Crystal record: Sn5S2SeTe2 (C2/m)

Sn5S2SeTe2 was modelled from Pb5S2SeTe2 (C2/m; itself made from PbS by substitution) by replacing Pb by Sn.

Structure relaxed by r2SCAN in the program VASP. Relaxed separately: PBEsol (GPAW) and the machine-learned potential PET-OMat-S.

Computing times, on virtual CPUs of a shared Intel Xeon server
Method | k-points | One run
r2SCAN (VASP) | 6×6×6 | not given
r2SCAN (GPAW) | 6×6×6 | 12 min on 8 CPUs
PBEsol (GPAW) | 6×6×6 | 4.8 min on 8 CPUs
OFR2 (VASP) | 6×6×6 | not given
HSE06 (VASP) | 4×4×4 | not given
PET-OMat-S | n/a | under 1 s on 1 CPU
One run is the wall time to compute the 10-atom cell from scratch, at fixed geometry with those k-points, plus any analysis of its bands, orbitals and charges, which differs between methods.

The formation energy's elemental references include the S8 molecule.

Property | r2SCAN | PBEsol | PET-OMat-S
Formation energy (eV/atom) | −0.320 | −0.366 | −0.353
Volume per atom (Å³) | 28.02 | 26.81 | 28.50
Bulk modulus (GPa) | n/a | n/a | 45

It has no band gap in r2SCAN.

At 0 K, PET-OMat-S finds it unstable, with imaginary vibration at the zone centre (down to 53i cm⁻¹).

The crystal is monoclinic (C2/m). Its primitive cell in fractional coordinates:
a, b, c = 4.294, 7.445, 9.616 Å; α, β, γ = 74.67°, 102.9°, 106.76°
S 0.3155 0.924 0.7071
S 0.6845 0.076 0.2929
Se 0.5 0.5 0.5
Te 0.1058 0.3201 0.8915
Te 0.8942 0.6799 0.1085
Sn 0.105 0.8088 0.4013
Sn 0.895 0.1912 0.5987
Sn 0.7066 0.6366 0.7767
Sn 0.5 0 0
Sn 0.2934 0.3634 0.2233